La4AsS3 (R-3m)

La4AsS3 was derived from La4AsTe3 (R-3m) by replacing Te by S.

How was it computed?
The geometry is from r2SCAN (VASP, 450 eV cutoff) under symmetry constraints. Values from PBEsol (VASP) and the machine-learned potential PET-OMat-S follow a separate relaxation.

Computing times, on virtual CPUs of a shared Intel Xeon server
Method | k-points | One run
r2SCAN (VASP) | 10×10×10 | 2.8 min on 16 CPUs
PBEsol (VASP) | 10×10×10 | 2.7 min on 6 CPUs
PET-OMat-S | n/a | under 1 s on 1 CPU
One run is the wall time to compute the 8-atom cell from scratch, at fixed geometry with those k-points, plus any analysis of its bands, orbitals and charges, which differs between methods.

In a related crystal, the density of states at E_F still moved on a denser k-mesh. The formation energy's elemental references include the S8 molecule. The density of states is a broadened average over interpolated bands, and can be 20% or more from the value at the Fermi level itself.

Where are the atoms?
data_La4AsS3
_symmetry_space_group_name_H-M 'R-3m'
_symmetry_Int_Tables_number 166
_cell_length_a 4.224
_cell_length_b 4.224
_cell_length_c 41.166
_cell_angle_alpha 90
_cell_angle_beta 90
_cell_angle_gamma 120
loop_
_atom_site_label
_atom_site_fract_x
_atom_site_fract_y
_atom_site_fract_z
As1 0 0 0
S1 0 0 0.5
S2 0 0 0.2479
La1 0 0 0.1265
La2 0 0 0.3764

What does the calculation predict?
Property | Method and value
Formation energy (eV/atom) | r2SCAN gives −2.314, PBEsol gives −2.074, PET-OMat-S gives −2.028
Volume per atom (Å³) | r2SCAN gives 26.51, PBEsol gives 25.44, PET-OMat-S gives 26.45
Bulk modulus (GPa) | PET-OMat-S gives 75
Density of states at E_F (states/eV per atom) | r2SCAN gives 0.45, PBEsol gives 0.45

It has no band gap in r2SCAN, and the states at the Fermi level are mainly La d.

What is known of its stability?
At 0 K, PET-OMat-S finds no imaginary vibration in a supercell of 32 atoms.